Computed properties of W5Te8 (P-3m1)

W5Te8 was built from Cr5Te8 (P-3m1) by replacing Cr by W.

How was it computed?
PBE: plane-wave DFT (GPAW), gave the structure
PET-OMat-S: machine-learned potential, relaxed for itself
LAK: meta-GGA DFT (VASP), at the PBE geometry

Computing times, on virtual CPUs of a shared server
Method | k-points | One run
PBE (GPAW) | 5×5×5 | 93 s on 6 CPUs
LAK (VASP) | 5×5×5 | not given
PET-OMat-S | n/a | under 1 s on 1 CPU
One run is the wall time to compute the 13-atom cell from scratch, at fixed geometry with those k-points, plus any analysis of its bands, orbitals and charges, which differs between methods.

A machine-learned potential finds that this structure, once disturbed, distorts and gains at least 213 meV per atom. The density of states is a broadened average over interpolated bands, and can be 20% or more from the value at the Fermi level itself.

Where are the atoms?
The crystal is trigonal (P-3m1). Its primitive cell in extended XYZ format, in Å:
13
Lattice="7.2681 0 0 -3.6341 6.2944 0 0 0 6.895" pbc="T T T"
W 1.817 3.147 0
W 3.634 0 0
W -1.817 3.147 0
W 0 0 3.447
W 0 0 0
Te 3.634 2.098 1.788
Te 0 4.196 5.106
Te 0 2.129 1.796
Te 3.634 4.165 5.099
Te 1.79 5.23 1.796
Te 5.424 1.065 5.099
Te 1.844 1.065 5.099
Te -1.79 5.23 1.796

What is known of its stability?
At 0 K, PET-OMat-S finds it unstable, with imaginary vibration at the zone centre (down to 159i cm⁻¹). In PBE it is unstable against its elements.

What does the calculation predict?
Formation energy (eV/atom): PBE gives 0.382, PET-OMat-S gives 0.372
Volume per atom (Å³): PBE gives 24.26, PET-OMat-S gives 24.36
Bulk modulus (GPa): PET-OMat-S gives 67
Density of states within 0.4 eV of E_F (states/eV per atom): PBE gives 0.72, LAK gives 0.64

It has no band gap in PBE, and the states at the Fermi level are mainly W d.